Triclinic Sn5GeSi6N16 from first principles

Sn5GeSi6N16 was built from Ge3Si3N8 (Cc; itself made from Si3N4 by substitution) by replacing 83.3% of the Ge by Sn in an ordered pattern.

How was it computed?
We optimised the atoms and lattice with plane-wave r2SCAN in our DFT code. We then ran G0W0@PBEsol (VASP) on the result.

Computing times, on virtual CPUs of a shared Intel Xeon server
Method | k-points | One run
r2SCAN (our DFT code) | 4×3×3 | 3.7 min on 2 CPUs
HSE06 (our DFT code) | 3×2×2 | 3.9 min on 8 CPUs
G0W0@PBEsol (VASP) | 2×2×2 | not given
One run is the wall time to compute the 28-atom cell from scratch, at fixed geometry with those k-points, plus any analysis of its bands, orbitals and charges, which differs between methods. Semilocal runs correct the energies, forces and stresses of HSE06 (our DFT code) for a coarse k-mesh, and a single run's time leaves them out.

The G0W0@PBEsol gap is rough, as its basis and k-mesh aren't fully converged.

Where are the atoms?
The crystal is triclinic (P1). Its primitive cell in extended XYZ format, in Å:
28
Lattice="-0.0908 -0.0039 5.9684 4.2013 -7.2328 -0.0577 4.2215 7.2445 -0.0671" pbc="T T T"
N 6.488 -2.297 3.227
N 3.3 -0.265 3.118
N 2.877 4.423 -0.019
N 2.644 -4.243 3.065
N 8.282 -0.039 0.047
N 5.788 -0.02 1.58
N 8.212 -0.033 3.028
N 4.274 2.202 2.019
N 5.412 -4.673 4.353
N 6.578 2.282 0.326
N 3.361 0.198 0.134
N 4.294 -2.248 5.029
N 5.747 0.013 4.561
N 5.271 4.672 1.411
N 5.516 -4.875 1.328
N 1.297 -2.158 4.676
Si 4.086 -0.557 4.722
Si 6.632 0.535 0.098
Si 5.754 3.001 1.714
Si 6.577 -0.574 3.075
Si 5.806 -3.006 4.669
Si 4.113 0.505 1.731
Sn 2.726 -3.541 4.971
Sn 1.451 -1.21 2.928
Sn 4.286 -5.315 2.767
Sn 2.805 3.605 1.846
Sn 1.443 1.125 5.814
Ge 4.306 5.383 5.876

What does the calculation predict?
Property | Method and value
Band gap (eV) | r2SCAN gives 2.17, G0W0@PBEsol gives 2.98
Formation energy (eV/atom) | r2SCAN gives −0.503
Volume per atom (Å³) | r2SCAN gives 12.99
Mean static permittivity | r2SCAN gives 10.8

In r2SCAN the gap is nearly direct; the valence edge is mainly N p; the conduction edge is mainly Sn s and N s. In VASP, PBEsol gives a formation energy of −0.515 eV/atom (while in our DFT code it gives −0.473 eV/atom).

What is known of its stability?
At 0 K, r2SCAN finds no imaginary vibration at the zone centre. Its r2SCAN energy of mixing from Ge3Si3N8 and Sn3Si3N8 in the Cc structure is −11 meV/atom.